Relaxed structures: Pd2Au2Al

In Pd2Au2Al, every Al atom was replaced by Zn or Sn. Each began in the structure of Pd2Au2Al, and the atoms and the lattice relaxed within its symmetry.

Pd2Au2Al (I4/mmm), relaxed in optB88-vdW (VASP):
{"group": "I4/mmm", "cell": {"a": 2.959, "c": 18.262}, "sites": [["Al", "2a", 0, 0, 0], ["Au", "4e", 0, 0, 0.1936], ["Pd", "4e", 0, 0, 0.4171]]}

Pd2Au2Al (I4/mmm), relaxed in BEEF-vdW (VASP):
{"group": "I4/mmm", "cell": {"a": 2.987, "c": 18.416}, "sites": [["Al", "2a", 0, 0, 0], ["Au", "4e", 0, 0, 0.1932], ["Pd", "4e", 0, 0, 0.4176]]}

Pd2Au2Al (I4/mmm), relaxed in r2SCAN+SOC (our DFT code):
{"group": "I4/mmm", "cell": {"a": 2.925, "c": 18.145}, "sites": [["Al", "2a", 0, 0, 0], ["Au", "4e", 0, 0, 0.1942], ["Pd", "4e", 0, 0, 0.4162]]}

Pd2Au2Al (I4/mmm), relaxed in AM05 (SIESTA):
{"group": "I4/mmm", "cell": {"a": 2.927, "c": 17.823}, "sites": [["Al", "2a", 0, 0, 0], ["Au", "4e", 0, 0, 0.1943], ["Pd", "4e", 0, 0, 0.4154]]}

Pd2Au2Zn (I4/mmm), relaxed in PBEsol (our DFT code):
{"group": "I4/mmm", "cell": {"a": 2.913, "c": 17.869}, "sites": [["Au", "4e", 0, 0, 0.1944], ["Pd", "4e", 0, 0, 0.4131], ["Zn", "2a", 0, 0, 0]]}

Pd2Au2Zn (I4/mmm), relaxed in optB88-vdW (VASP):
{"group": "I4/mmm", "cell": {"a": 2.973, "c": 18.087}, "sites": [["Au", "4e", 0, 0, 0.1941], ["Pd", "4e", 0, 0, 0.4136], ["Zn", "2a", 0, 0, 0]]}

Pd2Au2Zn (I4/mmm), relaxed in BEEF-vdW (VASP):
{"group": "I4/mmm", "cell": {"a": 3.012, "c": 18.203}, "sites": [["Au", "4e", 0, 0, 0.194], ["Pd", "4e", 0, 0, 0.4139], ["Zn", "2a", 0, 0, 0]]}

Pd2Au2Zn (I4/mmm), relaxed in r2SCAN+SOC (our DFT code):
{"group": "I4/mmm", "cell": {"a": 2.934, "c": 17.971}, "sites": [["Au", "4e", 0, 0, 0.1944], ["Pd", "4e", 0, 0, 0.4136], ["Zn", "2a", 0, 0, 0]]}

Pd2Au2Zn (I4/mmm), relaxed in AM05 (SIESTA):
{"group": "I4/mmm", "cell": {"a": 2.911, "c": 17.819}, "sites": [["Au", "4e", 0, 0, 0.1942], ["Pd", "4e", 0, 0, 0.4136], ["Zn", "2a", 0, 0, 0]]}

Pd2Au2Sn (I4/mmm), relaxed in PBEsol (our DFT code):
{"group": "I4/mmm", "cell": {"a": 3.333, "c": 15.013}, "sites": [["Au", "4e", 0, 0, 0.201], ["Pd", "4e", 0, 0, 0.4043], ["Sn", "2a", 0, 0, 0]]}

Pd2Au2Sn (I4/mmm), relaxed in optB88-vdW (VASP):
{"group": "I4/mmm", "cell": {"a": 3.4, "c": 15.233}, "sites": [["Au", "4e", 0, 0, 0.2009], ["Pd", "4e", 0, 0, 0.4039], ["Sn", "2a", 0, 0, 0]]}

Pd2Au2Sn (I4/mmm), relaxed in BEEF-vdW (VASP):
{"group": "I4/mmm", "cell": {"a": 3.414, "c": 15.535}, "sites": [["Au", "4e", 0, 0, 0.2003], ["Pd", "4e", 0, 0, 0.4048], ["Sn", "2a", 0, 0, 0]]}

Pd2Au2Sn (I4/mmm), relaxed in r2SCAN+SOC (our DFT code):
{"group": "I4/mmm", "cell": {"a": 3.36, "c": 15.075}, "sites": [["Au", "4e", 0, 0, 0.2012], ["Pd", "4e", 0, 0, 0.4047], ["Sn", "2a", 0, 0, 0]]}

Pd2Au2Sn (I4/mmm), held on the lattice of Pd2Au2Al, relaxed in r2SCAN (our DFT code):
{"group": "I4/mmm", "cell": {"a": 2.93, "c": 18.176}, "sites": [["Au", "4e", 0, 0, 0.1982], ["Pd", "4e", 0, 0, 0.4047], ["Sn", "2a", 0, 0, 0]]}

Pd2Au2Sn (I4/mmm), held on the lattice of Pd2Au2Al, relaxed in PBEsol (our DFT code):
{"group": "I4/mmm", "cell": {"a": 2.911, "c": 18.011}, "sites": [["Au", "4e", 0, 0, 0.1985], ["Pd", "4e", 0, 0, 0.404], ["Sn", "2a", 0, 0, 0]]}

Pd2Au2Sn (I4/mmm), held on the lattice of Pd2Au2Al, relaxed in optB88-vdW (VASP):
{"group": "I4/mmm", "cell": {"a": 2.959, "c": 18.263}, "sites": [["Au", "4e", 0, 0, 0.1983], ["Pd", "4e", 0, 0, 0.4038], ["Sn", "2a", 0, 0, 0]]}

Pd2Au2Sn (I4/mmm), held on the lattice of Pd2Au2Al, relaxed in BEEF-vdW (VASP):
{"group": "I4/mmm", "cell": {"a": 2.988, "c": 18.409}, "sites": [["Au", "4e", 0, 0, 0.1981], ["Pd", "4e", 0, 0, 0.4045], ["Sn", "2a", 0, 0, 0]]}

Pd2Au2Sn (I4/mmm), held on the lattice of Pd2Au2Al, relaxed in r2SCAN+SOC (our DFT code):
{"group": "I4/mmm", "cell": {"a": 2.926, "c": 18.144}, "sites": [["Au", "4e", 0, 0, 0.1985], ["Pd", "4e", 0, 0, 0.4044], ["Sn", "2a", 0, 0, 0]]}
